Relaxed structures: Pb2SeBr2

A uniaxial stress strained Pb2SeBr2 along [1-100]. Positive strain is tensile. Indices refer to the conventional cell of the ordered crystal (R-3m). The atoms and the rest of the lattice relaxed, so that the only stress is the imposed one.

Pb2SeBr2 (R-3m), relaxed in rev-vdW-DF2 (VASP):
{"group": "R-3m", "cell": {"a": 4.381, "c": 29.628}, "sites": [["Br", "6c", 0, 0, 0.2154], ["Pb", "6c", 0, 0, 0.3936], ["Se", "3a", 0, 0, 0]]}

Pb2SeBr2 (R-3m), -1.2% uniaxial strain along [1-100], relaxed in r2SCAN+rVV10 (VASP):
{"group": "C2/m", "cell": {"a": 7.475, "b": 4.382, "c": 10.217, "beta": 103.63}, "sites": [["Br", "4i", 0.2163, 0, 0.6481], ["Pb", "4i", 0.1074, 0.5, 0.8199], ["Se", "2a", 0, 0, 0]]}

Pb2SeBr2 (R-3m), -1.2% uniaxial strain along [1-100], relaxed in rev-vdW-DF2 (VASP):
{"group": "C2/m", "cell": {"a": 7.497, "b": 4.395, "c": 10.214, "beta": 103.67}, "sites": [["Br", "4i", 0.2156, 0, 0.6459], ["Pb", "4i", 0.1071, 0.5, 0.8191], ["Se", "2a", 0, 0, 0]]}

Pb2SeBr2 (R-3m), -2.4% uniaxial strain along [1-100], relaxed in r2SCAN+rVV10 (VASP):
{"group": "C2/m", "cell": {"a": 7.384, "b": 4.399, "c": 10.231, "beta": 102.89}, "sites": [["Br", "4i", 0.2168, 0, 0.6478], ["Pb", "4i", 0.1082, 0.5, 0.8199], ["Se", "2a", 0, 0, 0]]}

Pb2SeBr2 (R-3m), -2.4% uniaxial strain along [1-100], relaxed in rev-vdW-DF2 (VASP):
{"group": "C2/m", "cell": {"a": 7.406, "b": 4.411, "c": 10.231, "beta": 102.95}, "sites": [["Br", "4i", 0.216, 0, 0.6457], ["Pb", "4i", 0.1078, 0.5, 0.8192], ["Se", "2a", 0, 0, 0]]}

Pb2SeBr2 (R-3m), -3.6% uniaxial strain along [1-100], relaxed in r2SCAN+rVV10 (VASP):
{"group": "C2/m", "cell": {"a": 7.294, "b": 4.417, "c": 10.24, "beta": 102.09}, "sites": [["Br", "4i", 0.2174, 0, 0.6475], ["Pb", "4i", 0.109, 0.5, 0.8199], ["Se", "2a", 0, 0, 0]]}

Pb2SeBr2 (R-3m), -3.6% uniaxial strain along [1-100], relaxed in rev-vdW-DF2 (VASP):
{"group": "C2/m", "cell": {"a": 7.316, "b": 4.428, "c": 10.244, "beta": 102.18}, "sites": [["Br", "4i", 0.2164, 0, 0.6454], ["Pb", "4i", 0.1084, 0.5, 0.8191], ["Se", "2a", 0, 0, 0]]}

Pb2SeBr2 (R-3m), -3.6% uniaxial strain along [1-100], other dimensions held, relaxed in r2SCAN+rVV10 (VASP):
{"group": "C2/m", "cell": {"a": 7.293, "b": 4.368, "c": 10.174, "beta": 103.82}, "sites": [["Br", "4i", 0.2078, 0, 0.643], ["Pb", "4i", 0.1035, 0.5, 0.8178], ["Se", "2a", 0, 0, 0]]}

Pb2SeBr2 (R-3m), -3.6% uniaxial strain along [1-100], other dimensions held, relaxed in rev-vdW-DF2 (VASP):
{"group": "C2/m", "cell": {"a": 7.315, "b": 4.381, "c": 10.172, "beta": 103.87}, "sites": [["Br", "4i", 0.2073, 0, 0.6409], ["Pb", "4i", 0.1032, 0.5, 0.8171], ["Se", "2a", 0, 0, 0]]}
